Relaxed structures: Y5Ir2Ga

In Y5Ir2Ga, one Y atom in 20 (3-fold site) was replaced by La, Hf or Ta. All runs used one cell of 32 atoms, in which the atoms and the lattice relaxed.

La substituting for Y (3-fold site) in Y5Ir2Ga (Fmmm), 1 in 20, relaxed in r2SCAN:
32
Lattice="3.8486 3.8486 -6.6816 3.8418 3.8418 6.6738 7.7182 -7.7182 0" pbc="T T T"
Y 10.283 -1.294 -4.856
Y 5.114 1.255 -4.846
Ga 7.704 -0.01 -3.345
Ga 3.849 3.845 -3.345
Y 8.968 -2.609 -1.857
Y 5.105 -1.259 -1.842
Y 12.801 -1.298 -1.825
Y 2.601 1.246 -1.842
Y 10.279 1.224 -1.825
Y 6.454 2.594 -1.841
Ir 8.778 -4.943 -0.015
Ir 6.634 -2.8 -0.015
Ir 2.798 -1.061 0.003
Ir 10.5 -1.077 -0.003
Y 7.682 -0.001 -0.014
Ir 12.616 1.039 -0.032
Ir 4.913 1.054 -0.006
Ir 8.754 2.782 -0.003
Y 3.858 3.823 -0.014
Ir 6.641 4.895 -0.003
Y 5.081 -1.259 1.831
Y 12.82 -1.266 1.82
Y 2.6 1.222 1.831
Y 10.311 1.243 1.82
Y 6.456 2.597 1.834
La 8.949 -2.628 1.888
Ga 7.67 0.043 3.36
Ga 3.902 3.811 3.36
Y 5.098 1.239 4.845
Y 10.334 -1.244 4.852
Y 11.557 -3.873 6.659
Y 7.704 -0.02 6.659

La substituting for Y (3-fold site) in Y5Ir2Ga (Fmmm), 1 in 20, relaxed in PBEsol:
32
Lattice="3.8119 3.8119 -6.5675 3.8075 3.8075 6.5625 7.6375 -7.6375 0" pbc="T T T"
Y 10.179 -1.277 -4.764
Y 5.064 1.246 -4.754
Ga 7.629 -0.007 -3.287
Ga 3.811 3.81 -3.287
Y 8.88 -2.577 -1.832
Y 12.676 -1.28 -1.806
Y 5.058 -1.245 -1.819
Y 2.574 1.239 -1.819
Y 10.177 1.219 -1.806
Y 6.388 2.57 -1.818
Ir 8.68 -4.877 -0.011
Ir 6.58 -2.776 -0.011
Ir 10.402 -1.055 0
Ir 2.775 -1.044 0
Y 7.61 0.002 -0.008
Ir 4.859 1.04 -0.003
Ir 12.485 1.029 -0.031
Ir 8.664 2.766 -0.001
Y 3.82 3.792 -0.008
Ir 6.584 4.845 -0.001
Y 5.036 -1.248 1.809
Y 12.695 -1.247 1.802
Y 2.57 1.217 1.809
Y 10.209 1.239 1.802
Y 6.393 2.574 1.817
La 8.863 -2.594 1.875
Ga 7.599 0.044 3.303
Ga 3.863 3.78 3.303
Y 10.228 -1.228 4.756
Y 5.049 1.23 4.752
Y 11.441 -3.828 6.545
Y 7.628 -0.016 6.545

La substituting for Y (3-fold site) in Y5Ir2Ga (Fmmm), 1 in 20, relaxed in HSE06:
32
Lattice="3.8471 3.8471 -6.7232 3.8394 3.8394 6.7144 7.7102 -7.7102 0" pbc="T T T"
Y 10.274 -1.291 -4.895
Y 5.113 1.258 -4.89
Ga 7.694 -0.005 -3.368
Ga 3.85 3.839 -3.368
Y 8.962 -2.604 -1.858
Y 5.101 -1.259 -1.844
Y 12.789 -1.295 -1.827
Y 2.596 1.246 -1.844
Y 10.271 1.224 -1.827
Y 6.451 2.596 -1.839
Ir 8.769 -4.934 -0.015
Ir 6.632 -2.796 -0.015
Ir 2.8 -1.055 0.002
Ir 10.494 -1.071 -0.007
Y 7.673 -0.001 -0.019
Ir 4.904 1.049 -0.007
Ir 12.606 1.041 -0.033
Ir 8.747 2.782 -0.004
Y 3.854 3.818 -0.019
Ir 6.637 4.892 -0.004
Y 5.078 -1.259 1.829
Y 12.805 -1.26 1.818
Y 2.596 1.223 1.829
Y 10.305 1.239 1.818
Y 6.451 2.596 1.827
La 8.94 -2.625 1.899
Ga 7.663 0.046 3.38
Ga 3.901 3.808 3.38
Y 10.331 -1.235 4.897
Y 5.096 1.241 4.889
Y 11.545 -3.865 6.704
Y 7.7 -0.021 6.704

Hf substituting for Y (3-fold site) in Y5Ir2Ga (Fmmm), 1 in 20, relaxed in r2SCAN:
32
Lattice="3.8459 3.8459 -6.5828 3.8365 3.8365 6.572 7.6913 -7.6913 0" pbc="T T T"
Y 10.311 -1.226 -4.766
Y 5.083 1.237 -4.77
Ga 11.536 -3.84 -3.291
Ga 7.697 0 -3.291
Y 8.924 -2.613 -1.82
Y 5.092 -1.236 -1.82
Y 12.77 -1.206 -1.847
Y 2.61 1.246 -1.82
Y 10.331 1.233 -1.847
Y 6.446 2.601 -1.825
Y 7.691 -7.689 0.001
Ir 8.777 -4.854 0.045
Y 3.848 -3.846 0.001
Y 11.543 -3.831 0.009
Ir 6.683 -2.76 0.045
Ir 2.784 -1.061 -0.013
Y 7.706 0.006 0.009
Ir 12.568 1.031 0.006
Ir 4.902 1.056 0.001
Ir 8.76 2.774 -0.017
Ir 6.62 4.914 -0.017
Ir 10.418 -1.119 0.108
Hf 8.869 -2.668 1.64
Y 12.774 -1.252 1.834
Y 5.098 -1.243 1.83
Y 10.285 1.237 1.834
Y 2.603 1.253 1.83
Y 6.451 2.605 1.817
Ga 11.478 -3.826 3.268
Ga 7.711 -0.058 3.268
Y 10.23 -1.307 4.688
Y 5.08 1.235 4.746

Hf substituting for Y (3-fold site) in Y5Ir2Ga (Fmmm), 1 in 20, relaxed in PBEsol:
32
Lattice="3.8113 3.8113 -6.475 3.7982 3.7982 6.4599 7.6187 -7.6187 0" pbc="T T T"
Y 10.213 -1.215 -4.672
Y 5.037 1.227 -4.681
Ga 11.428 -3.806 -3.237
Ga 7.622 0 -3.237
Y 8.843 -2.585 -1.802
Y 5.044 -1.232 -1.799
Y 12.651 -1.197 -1.83
Y 2.578 1.234 -1.799
Y 10.231 1.223 -1.83
Y 6.384 2.575 -1.81
Y 7.619 -7.616 0.003
Ir 8.683 -4.808 0.042
Y 3.812 -3.809 0.003
Y 11.435 -3.799 0.002
Ir 6.62 -2.745 0.042
Ir 2.763 -1.047 -0.011
Y 7.629 0.007 0.002
Ir 4.85 1.041 -0.002
Ir 12.445 1.017 0.008
Ir 8.669 2.754 -0.023
Ir 6.563 4.86 -0.023
Ir 10.332 -1.096 0.091
Hf 8.802 -2.626 1.64
Y 5.05 -1.233 1.808
Y 12.656 -1.244 1.808
Y 2.577 1.24 1.808
Y 10.184 1.228 1.808
Y 6.387 2.578 1.792
Ga 11.36 -3.787 3.205
Ga 7.641 -0.068 3.205
Y 10.136 -1.292 4.611
Y 5.035 1.226 4.652

Hf substituting for Y (3-fold site) in Y5Ir2Ga (Fmmm), 1 in 20, relaxed in HSE06:
32
Lattice="3.8497 3.8497 -6.6153 3.8389 3.8389 6.6029 7.6828 -7.6828 0" pbc="T T T"
Y 10.315 -1.209 -4.81
Y 5.079 1.238 -4.804
Ga 11.532 -3.827 -3.312
Ga 7.697 0.008 -3.312
Y 8.923 -2.601 -1.819
Y 5.088 -1.223 -1.819
Y 12.764 -1.192 -1.844
Y 2.618 1.246 -1.819
Y 10.332 1.24 -1.844
Y 6.446 2.605 -1.824
Ir 8.775 -4.842 0.038
Y 3.841 -3.841 -0.001
Y 11.537 -3.817 0.011
Ir 6.682 -2.749 0.038
Ir 2.785 -1.057 -0.012
Y 0.001 0 -0.001
Y 7.708 0.012 0.011
Ir 12.561 1.037 0.006
Ir 4.898 1.057 0.002
Ir 8.757 2.783 -0.018
Ir 6.625 4.916 -0.018
Ir 10.419 -1.105 0.113
Hf 8.857 -2.667 1.632
Y 5.101 -1.238 1.83
Y 12.774 -1.241 1.834
Y 10.283 1.25 1.834
Y 2.603 1.259 1.83
Y 6.453 2.611 1.819
Ga 11.474 -3.814 3.287
Ga 7.71 -0.05 3.287
Y 10.223 -1.301 4.715
Y 5.077 1.235 4.782

Ta substituting for Y (3-fold site) in Y5Ir2Ga (Fmmm), 1 in 20, relaxed in r2SCAN:
32
Lattice="3.8564 3.8564 -6.5441 3.8482 3.8482 6.5348 7.6818 -7.6818 0" pbc="T T T"
Y 10.301 -1.221 -4.763
Y 5.107 1.266 -4.754
Ga 11.552 -3.804 -3.266
Ga 7.719 0.029 -3.266
Y 8.939 -2.584 -1.806
Y 5.113 -1.206 -1.811
Y 12.759 -1.169 -1.84
Y 10.354 1.237 -1.84
Y 2.635 1.272 -1.811
Y 6.448 2.607 -1.798
Ir 8.785 -4.817 0.045
Ir 6.706 -2.737 0.045
Ir 2.79 -1.051 -0.044
Ir 12.557 1.035 0.005
Ir 4.908 1.068 0.021
Ir 8.779 2.801 -0.018
Ir 6.642 4.938 -0.018
Y 11.545 -3.786 0.051
Y 7.737 0.022 0.051
Ir 10.376 -1.146 0.276
Ta 8.78 -2.743 1.545
Y 5.097 -1.245 1.819
Y 12.823 -1.205 1.844
Y 2.596 1.256 1.819
Y 10.318 1.3 1.844
Y 6.477 2.637 1.826
Ga 11.492 -3.824 3.25
Ga 7.699 -0.03 3.25
Y 10.198 -1.325 4.579
Y 5.071 1.231 4.704
Y 11.536 -3.825 6.496
Y 7.697 0.013 6.496

Ta substituting for Y (3-fold site) in Y5Ir2Ga (Fmmm), 1 in 20, relaxed in PBEsol:
32
Lattice="3.8184 3.8184 -6.4423 3.8035 3.8035 6.4251 7.61 -7.61 0" pbc="T T T"
Y 10.202 -1.213 -4.667
Y 5.054 1.249 -4.67
Ga 11.437 -3.779 -3.216
Ga 7.636 0.022 -3.216
Y 8.854 -2.561 -1.786
Y 5.06 -1.209 -1.793
Y 12.634 -1.165 -1.829
Y 10.25 1.219 -1.829
Y 2.596 1.255 -1.793
Y 6.382 2.577 -1.791
Ir 8.688 -4.774 0.046
Y 11.435 -3.764 0.035
Ir 6.641 -2.727 0.046
Ir 2.767 -1.038 -0.041
Y 7.651 0.02 0.035
Ir 4.853 1.048 0.016
Ir 12.426 1.012 0.008
Ir 8.682 2.771 -0.029
Ir 6.576 4.877 -0.029
Ir 10.293 -1.122 0.233
Ta 8.727 -2.688 1.561
Y 5.046 -1.237 1.8
Y 12.694 -1.207 1.817
Y 2.568 1.241 1.8
Y 10.208 1.279 1.817
Y 6.406 2.601 1.796
Ga 11.347 -3.779 3.179
Ga 7.636 -0.068 3.179
Y 10.103 -1.312 4.517
Y 5.026 1.221 4.608
Y 11.419 -3.798 6.394
Y 7.617 0.004 6.394

Ta substituting for Y (3-fold site) in Y5Ir2Ga (Fmmm), 1 in 20, relaxed in HSE06:
32
Lattice="3.8677 3.8677 -6.5783 3.8646 3.8646 6.5748 7.6521 -7.6521 0" pbc="T T T"
Y 10.296 -1.182 -4.826
Y 5.114 1.288 -4.793
Ga 11.541 -3.756 -3.292
Ga 7.722 0.063 -3.292
Y 8.94 -2.538 -1.8
Y 5.117 -1.177 -1.805
Y 12.747 -1.124 -1.828
Y 2.649 1.291 -1.805
Y 10.354 1.269 -1.828
Y 6.444 2.618 -1.782
Ir 2.789 -1.037 -0.059
Ir 8.775 -4.778 0.028
Ir 6.7 -2.704 0.028
Ir 4.904 1.078 0.031
Ir 12.534 1.056 0.015
Ir 8.783 2.839 -0.013
Ir 6.665 4.957 -0.013
Y 11.525 -3.728 0.068
Y 7.75 0.047 0.068
Ir 10.368 -1.11 0.33
Ta 8.748 -2.73 1.537
Y 5.102 -1.237 1.814
Y 2.589 1.276 1.814
Y 6.491 2.665 1.839
Y 12.834 -1.157 1.855
Y 10.321 1.356 1.855
Ga 11.473 -3.777 3.27
Ga 7.701 -0.005 3.27
Y 10.193 -1.285 4.627
Y 5.063 1.237 4.745
Y 7.693 0.046 6.52
Y 3.872 3.866 6.52
